Relaxed structures: ZrTiSi2

Superlattices of ZrTiSi2 and ZrTaSi2 were built with (001) interfaces. Each has n planes of Ti and then n of Ta, and n was varied. Indices refer to the conventional cell of the ordered crystal (Pmn21). Each stands free: its atoms and lattice relaxed, so the two kinds of layer share one in-plane lattice. The two pure crystals are given unstrained, in the same structure.

Zr2TaTiSi4 (Pm), 2 + 2 superlattice, relaxed in PBE (GPAW):
{"group": "Pm", "cell": {"a": 6.762, "b": 3.749, "c": 10.359, "beta": 90.02}, "sites": [["Si", "1a", 0.216, 0, 0.4309], ["Si", "1a", 0.2205, 0, 0.9292], ["Si", "1a", 0.6897, 0, 0.8219], ["Si", "1a", 0.698, 0, 0.3184], ["Si", "1b", 0.3049, 0.5, 0.5719], ["Si", "1b", 0.3075, 0.5, 0.0687], ["Si", "1b", 0.7807, 0.5, 0.1777], ["Si", "1b", 0.7827, 0.5, 0.6825], ["Ta", "1a", 0.5755, 0, 0.5615], ["Ta", "1b", 0.4258, 0.5, 0.3125], ["Ti", "1a", 0.5723, 0, 0.0644], ["Ti", "1b", 0.4266, 0.5, 0.8131], ["Zr", "1a", 0.0754, 0, 0.6863], ["Zr", "1a", 0.0759, 0, 0.1873], ["Zr", "1b", 0.9241, 0.5, 0.4374], ["Zr", "1b", 0.9245, 0.5, 0.9362]]}
